Relaxed structures: BaAg2Pb

A uniaxial stress strained BaAg2Pb along [0001]. Positive strain is tensile. Indices refer to the conventional cell of the ordered crystal (R-3m). The atoms and the rest of the lattice relaxed, so that the only stress is the imposed one.

BaAg2Pb (R-3m), -1% uniaxial strain along [0001], relaxed in PBEsol (VASP):
{"group": "R-3m", "cell": {"a": 4.924, "c": 16.336}, "sites": [["Ag", "6c", 0, 0, 0.2031], ["Ba", "3a", 0, 0, 0], ["Pb", "3b", 0, 0, 0.5]]}

BaAg2Pb (R-3m), -2% uniaxial strain along [0001], relaxed in PBEsol (VASP):
{"group": "R-3m", "cell": {"a": 4.932, "c": 16.171}, "sites": [["Ag", "6c", 0, 0, 0.2038], ["Ba", "3a", 0, 0, 0], ["Pb", "3b", 0, 0, 0.5]]}

BaAg2Pb (R-3m), -3% uniaxial strain along [0001], relaxed in PBEsol (VASP):
{"group": "R-3m", "cell": {"a": 4.941, "c": 16.006}, "sites": [["Ag", "6c", 0, 0, 0.2047], ["Ba", "3a", 0, 0, 0], ["Pb", "3b", 0, 0, 0.5]]}

BaAg2Pb (R-3m), -3% uniaxial strain along [0001], other dimensions held, relaxed in PBEsol (VASP):
{"group": "R-3m", "cell": {"a": 4.917, "c": 16.006}, "sites": [["Ag", "6c", 0, 0, 0.205], ["Ba", "3a", 0, 0, 0], ["Pb", "3b", 0, 0, 0.5]]}
